Relaxed structures: Bi4Se3

Biaxial strain was applied to Bi4Se3 in the (11-20) plane. Positive strain is tensile. The atoms and the rest of the lattice relaxed, so that the only stress is the imposed one.

Bi4Se3 (R-3m), +1% biaxial strain in the (11-20) plane, relaxed in PBE+D3(BJ) (VASP):
{"group": "C2/m", "cell": {"a": 7.482, "b": 4.243, "c": 13.533, "beta": 100.62}, "sites": [["Bi", "4i", 0.1431, 0, 0.4341], ["Bi", "4i", 0.2137, 0.5, 0.1384], ["Se", "2a", 0, 0, 0], ["Se", "4i", 0.08, 0.5, 0.7472]]}

Bi4Se3 (R-3m), +2% biaxial strain in the (11-20) plane, relaxed in PBE+D3(BJ) (VASP):
{"group": "C2/m", "cell": {"a": 7.556, "b": 4.21, "c": 13.667, "beta": 100.62}, "sites": [["Bi", "4i", 0.1419, 0, 0.4346], ["Bi", "4i", 0.2148, 0.5, 0.1377], ["Se", "2a", 0, 0, 0], ["Se", "4i", 0.0778, 0.5, 0.7489]]}

Bi4Se3 (R-3m), +3% biaxial strain in the (11-20) plane, relaxed in PBE+D3(BJ) (VASP):
{"group": "C2/m", "cell": {"a": 7.63, "b": 4.184, "c": 13.801, "beta": 100.62}, "sites": [["Bi", "4i", 0.1413, 0, 0.4353], ["Bi", "4i", 0.216, 0.5, 0.1369], ["Se", "2a", 0, 0, 0], ["Se", "4i", 0.0759, 0.5, 0.7508]]}

Bi4Se3 (R-3m), +3% biaxial strain in the (11-20) plane, other dimensions held, relaxed in PBE+D3(BJ) (VASP):
{"group": "C2/m", "cell": {"a": 7.63, "b": 4.277, "c": 13.801, "beta": 100.62}, "sites": [["Bi", "4i", 0.143, 0, 0.436], ["Bi", "4i", 0.2144, 0.5, 0.1363], ["Se", "2a", 0, 0, 0], ["Se", "4i", 0.0798, 0.5, 0.7529]]}
